Relaxed structures: Hf2ZrTiN4

Shear strain was applied to Hf2ZrTiN4 between [001] and [010]. The strain is the decrease of the right angle between them, in hundredths of a radian. Indices refer to the conventional cell of the ordered crystal (C2/m). On the hexagonal axes of the simpler crystal in which Ti and Zr aren't told apart, [001] is of the type <10-10> and [010] is of the type <11-20>. Only the atoms relaxed in the strained cells.

Hf2ZrTiN4 (C2/m), +1.5% shear strain between [001] and [010], relaxed in r2SCAN:
{"group": "P-1", "cell": {"a": 3.174, "b": 5.479, "c": 5.495, "alpha": 99.29, "beta": 90.86, "gamma": 106.69}, "sites": [["Hf", "2i", 0.2473, 0.4959, 0.7449], ["N", "2i", 0.1254, 0.2485, 0.3802], ["N", "2i", 0.3719, 0.7439, 0.1296], ["Ti", "1f", 0.5, 0, 0.5], ["Zr", "1a", 0, 0, 0]]}

Hf2ZrTiN4 (C2/m), +1.5% shear strain between [001] and [010], relaxed in PBEsol:
{"group": "P-1", "cell": {"a": 3.154, "b": 5.442, "c": 5.458, "alpha": 99.28, "beta": 90.86, "gamma": 106.7}, "sites": [["Hf", "2i", 0.2483, 0.4977, 0.7457], ["N", "2i", 0.1239, 0.2458, 0.381], ["N", "2i", 0.373, 0.7463, 0.1314], ["Ti", "1f", 0.5, 0, 0.5], ["Zr", "1a", 0, 0, 0]]}

Hf2ZrTiN4 (C2/m), +3% shear strain between [001] and [010], relaxed in r2SCAN:
{"group": "P-1", "cell": {"a": 3.175, "b": 5.475, "c": 5.496, "alpha": 99.04, "beta": 91.72, "gamma": 106.56}, "sites": [["Hf", "2i", 0.2467, 0.4958, 0.7449], ["N", "2i", 0.1265, 0.2485, 0.3802], ["N", "2i", 0.3718, 0.7439, 0.1296], ["Ti", "1f", 0.5, 0, 0.5], ["Zr", "1a", 0, 0, 0]]}

Hf2ZrTiN4 (C2/m), +3% shear strain between [001] and [010], relaxed in PBEsol:
{"group": "P-1", "cell": {"a": 3.154, "b": 5.438, "c": 5.458, "alpha": 99.04, "beta": 91.72, "gamma": 106.56}, "sites": [["Hf", "2i", 0.2477, 0.4977, 0.7457], ["N", "2i", 0.125, 0.2458, 0.381], ["N", "2i", 0.3729, 0.7463, 0.1314], ["Ti", "1f", 0.5, 0, 0.5], ["Zr", "1a", 0, 0, 0]]}

Hf2ZrTiN4 (C2/m), +4.5% shear strain between [001] and [010], relaxed in r2SCAN:
{"group": "P-1", "cell": {"a": 3.175, "b": 5.471, "c": 5.497, "alpha": 98.8, "beta": 92.58, "gamma": 106.42}, "sites": [["Hf", "2i", 0.246, 0.4958, 0.745], ["N", "2i", 0.1276, 0.2485, 0.3801], ["N", "2i", 0.3717, 0.7438, 0.1295], ["Ti", "1f", 0.5, 0, 0.5], ["Zr", "1a", 0, 0, 0]]}

Hf2ZrTiN4 (C2/m), +4.5% shear strain between [001] and [010], relaxed in PBEsol:
{"group": "P-1", "cell": {"a": 3.155, "b": 5.434, "c": 5.459, "alpha": 98.79, "beta": 92.58, "gamma": 106.43}, "sites": [["Hf", "2i", 0.2472, 0.4977, 0.7458], ["N", "2i", 0.1261, 0.2458, 0.3809], ["N", "2i", 0.3729, 0.7462, 0.1313], ["Ti", "1f", 0.5, 0, 0.5], ["Zr", "1a", 0, 0, 0]]}
